Crystal record: In2Ga2Se3Te (P3m1)

The starting structure is that of GaSe (P-6m2), with 1/4 of the Se replaced by Te and 1/2 of the Ga replaced by In in one ordered arrangement.

How was it computed?
GPAW relaxed the cell in PBE+D3(BJ), with GPAW's PBE PAW data sets, plane waves to 550 eV, Gaussian smearing of 0.1 eV, D3(BJ) dispersion. That geometry also served for the hybrid HSE06@PBE (GPAW) and r2SCAN+D4 (VASP).

Computing times, on virtual CPUs of a shared server
Method | k-points | One run
PBE+D3(BJ) (GPAW) | 12×12×3 | 3.8 min on 2 CPUs
r2SCAN+D4 (VASP) | 12×12×3 | not given
HSE06@PBE (GPAW) | 7×7×2 | 4.7 min on 4 CPUs
One run is the wall time to compute the 8-atom cell from scratch, at fixed geometry with those k-points, plus any analysis of its bands, orbitals and charges, which differs between methods.

Spin-orbit coupling is left out of the properties listed below, though the crystal holds Te.

Where are the atoms?
data_In2Ga2Se3Te
_symmetry_space_group_name_H-M 'P3m1'
_symmetry_Int_Tables_number 156
_cell_length_a 3.975
_cell_length_b 3.975
_cell_length_c 16.371
_cell_angle_alpha 90
_cell_angle_beta 90
_cell_angle_gamma 120
loop_
_atom_site_label
_atom_site_fract_x
_atom_site_fract_y
_atom_site_fract_z
Ga1 0.3333 0.6667 0.0875
Ga2 0 0 0.5754
Se1 0 0 0.847
Se2 0 0 0.1542
Se3 0.6667 0.3333 0.3357
In1 0.3333 0.6667 0.9275
In2 0 0 0.416
Te1 0.6667 0.3333 0.6567

What does the calculation predict?
Property | Method and value
Band gap (eV) | PBE+D3(BJ) gives 0.19, HSE06@PBE gives 0.76, r2SCAN+D4 gives 0.56
Formation energy (eV/atom) | PBE+D3(BJ) gives −0.447
Volume per atom (Å³) | PBE+D3(BJ) gives 28.01

The PBE+D3(BJ) gap is so narrow that the bands may be crossed or inverted.